Computed properties of Cu2CdGeTe4 (Ama2)

Cu2CdGeTe4 was built from Cu2CdGeTe4 (I-42m) by rearranging the Cu and Ge atoms into a pattern of space group Ama2.

The geometry is from r2SCAN (VASP, 500 eV cutoff) under symmetry constraints. Values from PBEsol (Quantum ESPRESSO) and the machine-learned potential MACE-MPA-0 follow a separate relaxation.

Computing times, on virtual CPUs of a shared Intel Xeon server
Method | k-points | One run
r2SCAN (VASP) | 5×5×4 | not given
r2SCAN (GPAW) | 5×5×4 | 19 min on 8 CPUs
PBEsol (Quantum ESPRESSO) | 5×5×4 | not given
HSE06 (VASP) | 3×3×2 | not given
MACE-MPA-0 | n/a | under 1 s on 1 CPU
One run is the wall time to compute the 16-atom cell from scratch, at fixed geometry with those k-points, plus any analysis of its bands, orbitals and charges, which differs between methods.

The density of states is a broadened average over interpolated bands, and can be 20% or more from the value at the Fermi level itself.

The crystal is orthorhombic (Ama2). Its primitive cell in fractional coordinates:
a, b, c = 7.473, 7.473, 8.786 Å; α, β, γ = 90°, 90°, 70.97°
Cu 0.4921 0.9921 0.75
Cu 0.4921 0.9921 0.25
Cu 0.4887 0.5086 0
Cu 0.0086 0.9887 0.5
Ge 0.0072 0.5072 0.25
Ge 0.0072 0.5072 0.75
Cd 0.0229 0.975 0
Cd 0.475 0.5229 0.5
Te 0.4084 0.865 0
Te 0.8876 0.3563 0.5
Te 0.8577 0.8868 0.7324
Te 0.3868 0.3577 0.2324
Te 0.8563 0.3876 0
Te 0.365 0.9084 0.5
Te 0.3868 0.3577 0.7676
Te 0.8577 0.8868 0.2676

Formation energy (eV/atom): r2SCAN gives −0.167, PBEsol gives −0.060, MACE-MPA-0 gives −0.159
Volume per atom (Å³): r2SCAN gives 28.99, PBEsol gives 28.36, MACE-MPA-0 gives 30.13
Bulk modulus (GPa): MACE-MPA-0 gives 38
Density of states within 0.4 eV of E_F (states/eV per atom): r2SCAN gives 0.38, PBEsol gives 0.40

It has no band gap in r2SCAN, and the states at the Fermi level are mainly Te p and Cu d.

A sample of this composition has been made, with a cell that fits I-42m (quoted by Sarmadian et al., 2016).

At 0 K, MACE-MPA-0 finds no imaginary vibration at the zone centre. In r2SCAN another ordering, of space group Fmm2, lies 66 meV/atom lower.